CdZnNCl (P3m1)

The starting structure is that of CdSe (P6_3mc), with Se replaced by equal parts of N and Cl and half of the Cd replaced by Zn in one ordered arrangement.

Method
The geometry is from PBE+D3(BJ) (VASP, 520 eV cutoff) under symmetry constraints. Single-point runs followed with the hybrid PBE0 (PySCF). Values from the machine-learned potential PET-OMat-S+D3(BJ) and LDA (Quantum ESPRESSO) follow a separate relaxation.

Computing times, on virtual CPUs of a shared server
Method | k-points | One run
PBE+D3(BJ) (VASP) | 9×9×5 | not given
LDA (Quantum ESPRESSO) | 9×9×5 | 4.3 min on 1 CPU
r2SCAN+D3(BJ) (GPAW) | 9×9×5 | not given
PBE0 (PySCF) | 5×5×3 | not given
PET-OMat-S+D3(BJ) | n/a | under 1 s on 1 CPU
One run is the wall time to compute the 4-atom cell from scratch, at fixed geometry with those k-points, plus any analysis of its bands, orbitals and charges, which differs between methods.

Properties
Property | PBE+D3(BJ) | PBE0 | PET-OMat-S+D3(BJ) | LDA
Band gap (eV) | 0.00 | 0.83 | n/a | 0.00
Formation energy (eV/atom) | −0.111 | n/a | −0.195 | −0.235
Volume per atom (Å³) | 19.94 | n/a | 19.96 | 18.53
Bulk modulus (GPa) | 46 | n/a | 47 | n/a
Highest TO phonon at Γ (cm⁻¹) | 595 | n/a | 591 | n/a

It has no band gap in PBE+D3(BJ).

Stability
At 0 K, PBE+D3(BJ) finds no imaginary vibration at the zone centre.

Structure
The crystal is trigonal (P3m1). Its primitive cell in JSON:
{"lattice_angstrom": [[3.7415, 0.0, 0.0], [-1.8707, 3.2402, 0.0], [0.0, 0.0, 6.5794]], "species": ["N", "Cl", "Zn", "Cd"], "fractional": [[0.6667, 0.3333, 0.3638], [0.0, 0.0, 0.8805], [0.6667, 0.3333, 0.0793], [0.0, 0.0, 0.4281]]}

Zn has 3 Cl at 2.53 and 1 N at 1.87 Å; Cd has 1 Cl at 2.98 and 3 N at 2.20 Å.